Relaxed structures: Ga3PAs2

In Ga3PAs2, every Ga atom was replaced by Al or In. Each began in the structure of Ga3PAs2, and the atoms and the lattice relaxed within its symmetry.

Ga3PAs2 (P3m1), relaxed in revPBE (SIESTA):
{"group": "P3m1", "cell": {"a": 4.063, "c": 9.947}, "sites": [["As", "1a", 0, 0, 0.2533], ["As", "1c", "2/3", "1/3", 0.9133], ["Ga", "1a", 0, 0, 0.0001], ["Ga", "1b", "1/3", "2/3", 0.3403], ["Ga", "1c", "2/3", "1/3", 0.6597], ["P", "1b", "1/3", "2/3", 0.5833]]}

Al3PAs2 (P3m1), relaxed in revPBE (SIESTA):
{"group": "P3m1", "cell": {"a": 4.028, "c": 9.866}, "sites": [["Al", "1a", 0, 0, 0.0001], ["Al", "1b", "1/3", "2/3", 0.3404], ["Al", "1c", "2/3", "1/3", 0.6597], ["As", "1a", 0, 0, 0.2531], ["As", "1c", "2/3", "1/3", 0.913], ["P", "1b", "1/3", "2/3", 0.5838]]}
